Relaxed structures: Pb4SSe2Te

In Pb4SSe2Te, one Pb atom in 16 (next to 3 Se and 3 Te) was replaced by Na or Sb. All runs used one cell of 32 atoms, in which the atoms and the lattice relaxed.

Na substituting for Pb (next to 3 Se and 3 Te) in Pb4SSe2Te (R3m), 1 in 16, relaxed in r2SCAN:
{"group": "R3m", "cell": {"a": 8.726, "c": 43.03}, "sites": [["Na", "3a", 0, 0, 0.7555], ["Pb", "3a", 0, 0, 0.2511], ["Pb", "3a", 0, 0, 0.5006], ["Pb", "3a", 0, 0, 0.9972], ["Pb", "9b", 0.0018, 0.5009, 0.5014], ["Pb", "9b", 0.1669, 0.3339, 0.0864], ["Pb", "9b", 0.167, 0.3341, 0.5845], ["Pb", "9b", 0.1673, 0.3345, 0.3275], ["S", "3a", 0, 0, 0.6222], ["S", "9b", 0.1675, 0.3351, 0.9556], ["Se", "3a", 0, 0, 0.1271], ["Se", "3a", 0, 0, 0.8761], ["Se", "9b", 0.0003, 0.5001, 0.8763], ["Se", "9b", 0.167, 0.334, 0.4603], ["Te", "3a", 0, 0, 0.3733], ["Te", "9b", 0.0059, 0.5029, 0.3737]]}

Na substituting for Pb (next to 3 Se and 3 Te) in Pb4SSe2Te (R3m), 1 in 16, relaxed in PBEsol:
{"group": "R3m", "cell": {"a": 8.612, "c": 42.538}, "sites": [["Na", "3a", 0, 0, 0.2443], ["Pb", "3a", 0, 0, 0.0032], ["Pb", "3a", 0, 0, 0.4992], ["Pb", "3a", 0, 0, 0.7489], ["Pb", "9b", 0, 0.5, 0.2473], ["Pb", "9b", 0.001, 0.5005, 0.7489], ["Pb", "9b", 0.0012, 0.5006, 0.0063], ["Pb", "9b", 0.1674, 0.3349, 0.832], ["S", "3a", 0, 0, 0.3776], ["S", "9b", 0.0005, 0.5002, 0.3774], ["Se", "3a", 0, 0, 0.1237], ["Se", "3a", 0, 0, 0.8727], ["Se", "9b", 0.0003, 0.5001, 0.8729], ["Se", "9b", 0.167, 0.334, 0.4568], ["Te", "3a", 0, 0, 0.6267], ["Te", "9b", 0.1703, 0.3406, 0.9595]]}

Sb substituting for Pb (next to 3 Se and 3 Te) in Pb4SSe2Te (R3m), 1 in 16, relaxed in r2SCAN:
{"group": "R3m", "cell": {"a": 8.786, "c": 43.05}, "sites": [["Pb", "3a", 0, 0, 0.0097], ["Pb", "3a", 0, 0, 0.5003], ["Pb", "3a", 0, 0, 0.7513], ["Pb", "9b", 0.003, 0.5015, 0.2458], ["Pb", "9b", 0.1677, 0.3354, 0.3406], ["Pb", "9b", 0.1681, 0.3361, 0.8322], ["Pb", "9b", 0.1683, 0.3366, 0.0836], ["S", "3a", 0, 0, 0.3767], ["S", "9b", 0.1698, 0.3395, 0.7089], ["Sb", "3a", 0, 0, 0.2525], ["Se", "3a", 0, 0, 0.1227], ["Se", "3a", 0, 0, 0.8714], ["Se", "9b", 0.0042, 0.5021, 0.8723], ["Se", "9b", 0.1672, 0.3343, 0.4561], ["Te", "3a", 0, 0, 0.6258], ["Te", "9b", 0.1713, 0.3425, 0.9571]]}

Sb substituting for Pb (next to 3 Se and 3 Te) in Pb4SSe2Te (R3m), 1 in 16, relaxed in PBEsol:
{"group": "R3m", "cell": {"a": 8.675, "c": 42.25}, "sites": [["Pb", "3a", 0, 0, 0.0071], ["Pb", "3a", 0, 0, 0.4988], ["Pb", "3a", 0, 0, 0.7494], ["Pb", "9b", 0.1667, 0.3333, 0.5797], ["Pb", "9b", 0.1669, 0.3337, 0.34], ["Pb", "9b", 0.1671, 0.3342, 0.0824], ["Pb", "9b", 0.1672, 0.3343, 0.8314], ["S", "3a", 0, 0, 0.3773], ["S", "9b", 0.1684, 0.3368, 0.7101], ["Sb", "3a", 0, 0, 0.2476], ["Se", "3a", 0, 0, 0.1231], ["Se", "3a", 0, 0, 0.872], ["Se", "9b", 0.0028, 0.5014, 0.1239], ["Se", "9b", 0.0127, 0.5064, 0.8739], ["Te", "3a", 0, 0, 0.6264], ["Te", "9b", 0.1713, 0.3425, 0.958]]}
